La4HfZrRu2As4O4 (I-42m)

This crystal was modelled from La2ZrIrAs2O2 (P-4m2) by replacing Ir by Ru, then replacing 50% of the Zr by Hf in an ordered pattern.

Method
Structure relaxed by r2SCAN in the program VASP. Relaxed separately: PBEsol (GPAW), the machine-learned potential MACE-MPA-0 and TM (VASP).

Computing times, on virtual CPUs of a shared Intel Xeon server
Method | k-points | One run
r2SCAN (VASP) | 5×5×5 | not given
PBEsol (GPAW) | 5×5×5 | 55 min on 8 CPUs
r2SCAN+rVV10 (VASP) | 5×5×5 | not given
TM (VASP) | 5×5×5 | not given
MACE-MPA-0 | n/a | under 1 s on 1 CPU
PBEsol+DMFT (w2dynamics) | 6×6×6 | not given
One run is the wall time to compute the 16-atom cell from scratch, at fixed geometry with those k-points, plus any analysis of its bands, orbitals and charges, which differs between methods. DMFT's k-points and times are for primitive cells, which can have fewer atoms, and one run covers its bands and all the iterations of its loop.

TM is Tao and Mo's meta-GGA, which comes from an expansion of the density matrix. The density of states is a broadened average over interpolated bands, and can be 20% or more from the value at the Fermi level itself.

Properties
Property | Method and value
Formation energy (eV/atom) | r2SCAN gives −2.246, PBEsol gives −2.022, MACE-MPA-0 gives −2.047, TM gives −2.083
Volume per atom (Å³) | r2SCAN gives 19.39, PBEsol gives 18.81, MACE-MPA-0 gives 19.07, TM gives 18.94
Bulk modulus (GPa) | MACE-MPA-0 gives 100
Density of states within 0.4 eV of E_F (states/eV per atom) | r2SCAN gives 0.26, PBEsol gives 0.27, TM gives 0.28

It has no band gap in r2SCAN, and the states at the Fermi level are mainly Ru d. Dynamical mean-field theory (PBEsol+DMFT in w2dynamics; U = 4.8 eV and J = 0.62 eV on Ru d; a static U of 2 eV on As p and 8 eV on O p; no 4f states) describes the paramagnet at 600 K. Such results depend on U and J, and some true Mott insulators stay metals. The paramagnet is a Fermi liquid. It has a mass enhancement of 1.2 and no large unscreened d moment.

Stability
At 0 K, MACE-MPA-0 finds no imaginary vibration in a supercell of 64 atoms.

Structure
The crystal is tetragonal (I-42m). Its primitive cell in POSCAR format:
La4HfZrRu2As4O4
1.0
-4.0521 4.0521 0
-4.0521 -4.0521 0
4.0521 0 9.4467
O As Hf Zr La Ru
4 4 1 1 4 2
Direct
0.25 0.75 0.5
0.75 0.25 0.5
0.2502 0.2502 0.5004
0.7498 0.7498 0.4996
0.6624 0.1584 0.8208
0.1584 0.6624 0.8208
0.8416 0.8416 0.1792
0.3376 0.3376 0.1792
0 0 0
0.5 0.5 0
0.4347 0.935 0.3697
0.935 0.4347 0.3697
0.065 0.065 0.6303
0.5653 0.5653 0.6303
0 0.5 0
0.5 0 0